Orthorhombic Ag2CuAsSe4 from first principles

This crystal was derived from Ag2CuAsSe4 (I-4) by rearranging the As and Ag atoms into a pattern of space group Aem2.

Method
The geometry is from PBEsol (VASP, 500 eV cutoff) under symmetry constraints. Values from the machine-learned potential PET-MAD-S 1.6 follow a separate relaxation.

Computing times, on virtual CPUs of a shared Intel Xeon server
Method | k-points | One run
PBEsol (VASP) | 5×5×4 | 2.9 min on 8 CPUs
r2SCAN (VASP) | 5×5×4 | 4.8 min on 12 CPUs
HSE06 (VASP) | 3×3×2 | 12 min on 16 CPUs
PET-MAD-S 1.6 | n/a | under 1 s on 1 CPU
One run is the wall time to compute the 16-atom cell from scratch, at fixed geometry with those k-points, plus any analysis of its bands, orbitals and charges, which differs between methods.

The density of states is a broadened average over interpolated bands, and can be 20% or more from the value at the Fermi level itself.

Structure
The crystal is orthorhombic, Aem2 (No. 39), with a = 8.173 Å, b = 8.817 Å, c = 10.458 Å. Its sites are Cu 4c (0.263, 1/4, 0.2483); As 4b (1/2, 0, 0.0003); Ag 4a (0, 0, 0.4857), 4c (0.249, 1/4, 0.7439); Se 8d (0.260, 0.016, 0.1345), 4c (0.491, 1/4, 0.3877), 4c (0.020, 1/4, 0.3652).

Stability
At 0 K, PET-MAD-S 1.6 finds no imaginary vibration in a supercell of 64 atoms. In PBEsol another ordering, of space group C2, lies 46 meV/atom lower.

Properties
Property | PBEsol | PET-MAD-S 1.6
Formation energy (eV/atom) | −0.014 | −0.087
Volume per atom (Å³) | 23.55 | 24.32
Bulk modulus (GPa) | n/a | 46
Density of states within 0.4 eV of E_F (states/eV per atom) | 0.51 | n/a

It has no band gap in PBEsol, and the states at the Fermi level are mainly Se p and Ag d.